Relaxed structures: PbGe7

One point defect at a time was put into PbGe7: Ge vacancy (site 4 of 7); Ge interstitial. The perfect cell has 32 atoms. Its lattice was held, and the atoms relaxed.

A neutral Ge vacancy (site 4 of 7) in PbGe7 (P3m1), 32-atom cell, relaxed in PBE (GPAW):
{"group": "P3m1", "cell": {"a": 8.336, "c": 13.856}, "sites": [["Ge", "1a", 0, 0, 0.3302], ["Ge", "1b", "1/3", "2/3", 0.4047], ["Ge", "1b", "1/3", "2/3", 0.5859], ["Ge", "1b", "1/3", "2/3", 0.8868], ["Ge", "1c", "2/3", "1/3", 0.6452], ["Ge", "1c", "2/3", "1/3", 0.8316], ["Ge", "3d", 0.1657, 0.3314, 0.8282], ["Ge", "3d", 0.1662, 0.3325, 0.6441], ["Ge", "3d", 0.3262, 0.1631, 0.403], ["Ge", "3d", 0.3323, 0.1661, 0.8897], ["Ge", "3d", 0.3325, 0.1662, 0.5855], ["Ge", "3d", 0.501, 0.0019, 0.3473], ["Ge", "3d", 0.5093, 0.0186, 0.1666], ["Pb", "1b", "1/3", "2/3", 0.0882], ["Pb", "3d", 0.2729, 0.1364, 0.0929]]}

A neutral Ge interstitial in PbGe7 (P3m1), 32-atom cell, relaxed in PBE (GPAW):
33
Lattice="8.3357 0 0 -4.1679 7.219 0 0 0 13.8558" pbc="T T T"
Pb 1.527 1.049 0.753
Ge 4.089 5.579 0.829
Pb 6.27 3.337 1.23
Pb 4.504 0.055 1.342
Pb 1.5 4.175 1.487
Ge 3.808 2.654 2.337
Ge -2.03 5.893 2.342
Ge -0.297 1.864 2.73
Ge 2.805 6.82 2.652
Ge 4.139 2.426 4.831
Ge -2.153 6.049 4.878
Ge 2.109 6.087 4.955
Ge -0.047 2.46 5.103
Ge 4.129 0.023 5.655
Ge 2.097 3.651 5.693
Ge 6.171 3.657 5.736
Ge -0.01 0.039 5.85
Ge 4.138 0.003 8.166
Ge 2.025 3.639 8.193
Ge 6.186 3.603 8.224
Ge 4.159 7.195 8.316
Ge 2.075 1.225 8.984
Ge 6.215 1.19 9.012
Ge -0.069 4.824 8.998
Ge 4.111 4.773 9.046
Ge 6.157 1.146 11.538
Ge 1.986 1.172 11.498
Ge 4.045 4.71 11.548
Ge -0.057 4.787 11.524
Ge 6.187 3.561 12.296
Ge 4.057 7.106 12.356
Ge -0.089 7.186 12.369
Ge 1.956 3.567 12.467
